Relaxed structures: InGaN2

Films of InGaN2 with (010) faces were cut to different thicknesses. Each has the bulk's composition, and bare surfaces. Indices refer to the conventional cell of the ordered crystal (C2/m). On the hexagonal axes of the simpler crystal in which Ga and In aren't told apart, (010) is of the type {11-20}. The in-plane lattice was held at the bulk's, and all atoms relaxed.

The (010) surface of InGaN2 (R-3m), 4.8 Å film, relaxed in PBE:
12
Lattice="5.5192 -0.0003 0 -1.8161 5.1854 0 0 0 16.1783" pbc="T T F"
In 2.76 0 6.373
N 0.757 1.301 6.624
N 2.946 3.884 6.624
Ga -0.908 2.593 6.685
Ga 0 0 8.089
N 3.776 1.271 8.089
In 1.852 2.593 8.089
N -0.073 3.915 8.089
Ga -0.908 2.593 9.493
N 0.757 1.301 9.554
N 2.946 3.884 9.554
In 2.76 0 9.805

The (010) surface of InGaN2 (R-3m), 6.4 Å film, relaxed in PBE:
16
Lattice="5.5192 -0.0003 0 -1.8161 5.1854 0 0 0 17.7674" pbc="T T F"
In 2.76 0 6.311
N 0.783 1.417 6.521
N 2.92 3.768 6.521
Ga -0.908 2.593 6.803
Ga 0 0 7.574
N 3.793 1.141 7.9
N -0.09 4.044 7.9
In 1.852 2.593 8.046
In 2.76 0 9.721
N 0.818 1.452 9.867
N 2.885 3.734 9.867
Ga -0.908 2.593 10.194
Ga 0 0 10.964
N 3.828 1.175 11.246
N -0.125 4.01 11.246
In 1.852 2.593 11.457

The (010) surface of InGaN2 (R-3m), 7.9 Å film, relaxed in PBE:
20
Lattice="5.5192 -0.0003 0 -1.8161 5.1854 0 0 0 19.3565" pbc="T T F"
In 2.76 0 6.352
N 0.752 1.324 6.606
N 2.951 3.862 6.606
Ga -0.908 2.593 6.733
Ga 0 0 7.96
N 3.78 1.249 8.033
In 1.852 2.593 8.021
N -0.077 3.936 8.033
In 2.76 0 9.678
N 0.77 1.322 9.678
Ga -0.908 2.593 9.678
N 2.933 3.863 9.678
N 3.78 1.249 11.323
In 1.852 2.593 11.336
N -0.077 3.936 11.323
Ga 0 0 11.396
Ga -0.908 2.593 12.624
N 0.752 1.324 12.75
N 2.951 3.862 12.75
In 2.76 0 13.004

The (010) surface of InGaN2 (R-3m), 9.5 Å film, relaxed in PBE:
24
Lattice="5.5192 -0.0003 0 -1.8161 5.1854 0 0 0 20.9457" pbc="T T F"
In 2.76 0 6.186
N 0.776 1.428 6.426
N 2.927 3.757 6.426
Ga -0.908 2.593 6.71
Ga 0 0 7.469
N 3.789 1.124 7.795
N -0.086 4.061 7.795
In 1.852 2.593 7.962
In 2.76 0 9.543
N 0.778 1.503 9.756
N 2.926 3.682 9.756
Ga -0.908 2.593 10.108
Ga 0 0 10.838
N 3.834 1.089 11.19
N -0.131 4.096 11.19
In 1.852 2.593 11.403
In 2.76 0 12.983
N 0.822 1.468 13.151
N 2.881 3.717 13.151
Ga -0.908 2.593 13.476
Ga 0 0 14.236
N 3.835 1.164 14.52
N -0.132 4.021 14.52
In 1.852 2.593 14.76
